Relaxed structures: SnGeSi

Biaxial strain was applied to SnGeSi in the (0001) plane. Positive strain is tensile. The atoms and the rest of the lattice relaxed, so that the only stress is the imposed one.

SnGeSi (P3m1), relaxed in r2SCAN:
{"group": "P3m1", "cell": {"a": 4.173, "c": 10.229}, "sites": [["Ge", "1b", "1/3", "2/3", 0.3162], ["Ge", "1c", "2/3", "1/3", 0.6695], ["Si", "1a", 0, 0, 0.0158], ["Si", "1a", 0, 0, 0.2453], ["Sn", "1b", "1/3", "2/3", 0.5758], ["Sn", "1c", "2/3", "1/3", 0.9274]]}

SnGeSi (P3m1), relaxed in PBEsol:
{"group": "P3m1", "cell": {"a": 4.164, "c": 10.202}, "sites": [["Ge", "1b", "1/3", "2/3", 0.3154], ["Ge", "1c", "2/3", "1/3", 0.6697], ["Si", "1a", 0, 0, 0.0162], ["Si", "1a", 0, 0, 0.2459], ["Sn", "1b", "1/3", "2/3", 0.5752], ["Sn", "1c", "2/3", "1/3", 0.9276]]}

SnGeSi (P3m1), relaxed in HSE06:
{"group": "P3m1", "cell": {"a": 4.171, "c": 10.223}, "sites": [["Ge", "1b", "1/3", "2/3", 0.3163], ["Ge", "1c", "2/3", "1/3", 0.6696], ["Si", "1a", 0, 0, 0.0155], ["Si", "1a", 0, 0, 0.2451], ["Sn", "1b", "1/3", "2/3", 0.576], ["Sn", "1c", "2/3", "1/3", 0.9275]]}

SnGeSi (P3m1), -2% biaxial strain in the (0001) plane, relaxed in r2SCAN:
{"group": "P3m1", "cell": {"a": 4.09, "c": 10.317}, "sites": [["Ge", "1b", "1/3", "2/3", 0.3171], ["Ge", "1c", "2/3", "1/3", 0.671], ["Si", "1a", 0, 0, 0.0175], ["Si", "1a", 0, 0, 0.2447], ["Sn", "1b", "1/3", "2/3", 0.574], ["Sn", "1c", "2/3", "1/3", 0.9258]]}

SnGeSi (P3m1), -2% biaxial strain in the (0001) plane, relaxed in PBEsol:
{"group": "P3m1", "cell": {"a": 4.081, "c": 10.304}, "sites": [["Ge", "1b", "1/3", "2/3", 0.3164], ["Ge", "1c", "2/3", "1/3", 0.6714], ["Si", "1a", 0, 0, 0.018], ["Si", "1a", 0, 0, 0.2452], ["Sn", "1b", "1/3", "2/3", 0.5731], ["Sn", "1c", "2/3", "1/3", 0.9259]]}

SnGeSi (P3m1), -2% biaxial strain in the (0001) plane, relaxed in HSE06:
{"group": "P3m1", "cell": {"a": 4.088, "c": 10.31}, "sites": [["Ge", "1b", "1/3", "2/3", 0.3171], ["Ge", "1c", "2/3", "1/3", 0.6711], ["Si", "1a", 0, 0, 0.0172], ["Si", "1a", 0, 0, 0.2446], ["Sn", "1b", "1/3", "2/3", 0.5741], ["Sn", "1c", "2/3", "1/3", 0.9259]]}

SnGeSi (P3m1), -1% biaxial strain in the (0001) plane, relaxed in r2SCAN:
{"group": "P3m1", "cell": {"a": 4.132, "c": 10.272}, "sites": [["Ge", "1b", "1/3", "2/3", 0.3166], ["Ge", "1c", "2/3", "1/3", 0.6702], ["Si", "1a", 0, 0, 0.0166], ["Si", "1a", 0, 0, 0.245], ["Sn", "1b", "1/3", "2/3", 0.575], ["Sn", "1c", "2/3", "1/3", 0.9266]]}

SnGeSi (P3m1), -1% biaxial strain in the (0001) plane, relaxed in PBEsol:
{"group": "P3m1", "cell": {"a": 4.122, "c": 10.25}, "sites": [["Ge", "1b", "1/3", "2/3", 0.3159], ["Ge", "1c", "2/3", "1/3", 0.6705], ["Si", "1a", 0, 0, 0.0171], ["Si", "1a", 0, 0, 0.2456], ["Sn", "1b", "1/3", "2/3", 0.5741], ["Sn", "1c", "2/3", "1/3", 0.9268]]}

SnGeSi (P3m1), -1% biaxial strain in the (0001) plane, relaxed in HSE06:
{"group": "P3m1", "cell": {"a": 4.129, "c": 10.265}, "sites": [["Ge", "1b", "1/3", "2/3", 0.3167], ["Ge", "1c", "2/3", "1/3", 0.6703], ["Si", "1a", 0, 0, 0.0164], ["Si", "1a", 0, 0, 0.2448], ["Sn", "1b", "1/3", "2/3", 0.5751], ["Sn", "1c", "2/3", "1/3", 0.9267]]}

SnGeSi (P3m1), +1% biaxial strain in the (0001) plane, relaxed in r2SCAN:
{"group": "P3m1", "cell": {"a": 4.215, "c": 10.187}, "sites": [["Ge", "1b", "1/3", "2/3", 0.3157], ["Ge", "1c", "2/3", "1/3", 0.6688], ["Si", "1a", 0, 0, 0.0151], ["Si", "1a", 0, 0, 0.2456], ["Sn", "1b", "1/3", "2/3", 0.5767], ["Sn", "1c", "2/3", "1/3", 0.9281]]}

SnGeSi (P3m1), +1% biaxial strain in the (0001) plane, relaxed in PBEsol:
{"group": "P3m1", "cell": {"a": 4.206, "c": 10.156}, "sites": [["Ge", "1b", "1/3", "2/3", 0.315], ["Ge", "1c", "2/3", "1/3", 0.6689], ["Si", "1a", 0, 0, 0.0153], ["Si", "1a", 0, 0, 0.2462], ["Sn", "1b", "1/3", "2/3", 0.5762], ["Sn", "1c", "2/3", "1/3", 0.9284]]}

SnGeSi (P3m1), +1% biaxial strain in the (0001) plane, relaxed in HSE06:
{"group": "P3m1", "cell": {"a": 4.213, "c": 10.182}, "sites": [["Ge", "1b", "1/3", "2/3", 0.3159], ["Ge", "1c", "2/3", "1/3", 0.6688], ["Si", "1a", 0, 0, 0.0148], ["Si", "1a", 0, 0, 0.2454], ["Sn", "1b", "1/3", "2/3", 0.5769], ["Sn", "1c", "2/3", "1/3", 0.9283]]}

SnGeSi (P3m1), +2% biaxial strain in the (0001) plane, relaxed in r2SCAN:
{"group": "P3m1", "cell": {"a": 4.257, "c": 10.147}, "sites": [["Ge", "1b", "1/3", "2/3", 0.3153], ["Ge", "1c", "2/3", "1/3", 0.6681], ["Si", "1a", 0, 0, 0.0144], ["Si", "1a", 0, 0, 0.2459], ["Sn", "1b", "1/3", "2/3", 0.5775], ["Sn", "1c", "2/3", "1/3", 0.9288]]}

SnGeSi (P3m1), +2% biaxial strain in the (0001) plane, relaxed in PBEsol:
{"group": "P3m1", "cell": {"a": 4.247, "c": 10.111}, "sites": [["Ge", "1b", "1/3", "2/3", 0.3146], ["Ge", "1c", "2/3", "1/3", 0.6681], ["Si", "1a", 0, 0, 0.0145], ["Si", "1a", 0, 0, 0.2464], ["Sn", "1b", "1/3", "2/3", 0.5772], ["Sn", "1c", "2/3", "1/3", 0.9292]]}

SnGeSi (P3m1), +2% biaxial strain in the (0001) plane, relaxed in HSE06:
{"group": "P3m1", "cell": {"a": 4.254, "c": 10.142}, "sites": [["Ge", "1b", "1/3", "2/3", 0.3155], ["Ge", "1c", "2/3", "1/3", 0.6681], ["Si", "1a", 0, 0, 0.014], ["Si", "1a", 0, 0, 0.2457], ["Sn", "1b", "1/3", "2/3", 0.5777], ["Sn", "1c", "2/3", "1/3", 0.929]]}

SnGeSi (P3m1), +2% biaxial strain in the (0001) plane, other dimensions held, relaxed in r2SCAN:
{"group": "P3m1", "cell": {"a": 4.257, "c": 10.229}, "sites": [["Ge", "1b", "1/3", "2/3", 0.3157], ["Ge", "1c", "2/3", "1/3", 0.6685], ["Si", "1a", 0, 0, 0.0148], ["Si", "1a", 0, 0, 0.2454], ["Sn", "1b", "1/3", "2/3", 0.5772], ["Sn", "1c", "2/3", "1/3", 0.9285]]}

SnGeSi (P3m1), +2% biaxial strain in the (0001) plane, other dimensions held, relaxed in PBEsol:
{"group": "P3m1", "cell": {"a": 4.247, "c": 10.202}, "sites": [["Ge", "1b", "1/3", "2/3", 0.315], ["Ge", "1c", "2/3", "1/3", 0.6686], ["Si", "1a", 0, 0, 0.015], ["Si", "1a", 0, 0, 0.2459], ["Sn", "1b", "1/3", "2/3", 0.5768], ["Sn", "1c", "2/3", "1/3", 0.9288]]}

SnGeSi (P3m1), +2% biaxial strain in the (0001) plane, other dimensions held, relaxed in HSE06:
{"group": "P3m1", "cell": {"a": 4.254, "c": 10.223}, "sites": [["Ge", "1b", "1/3", "2/3", 0.3158], ["Ge", "1c", "2/3", "1/3", 0.6685], ["Si", "1a", 0, 0, 0.0144], ["Si", "1a", 0, 0, 0.2452], ["Sn", "1b", "1/3", "2/3", 0.5773], ["Sn", "1c", "2/3", "1/3", 0.9286]]}
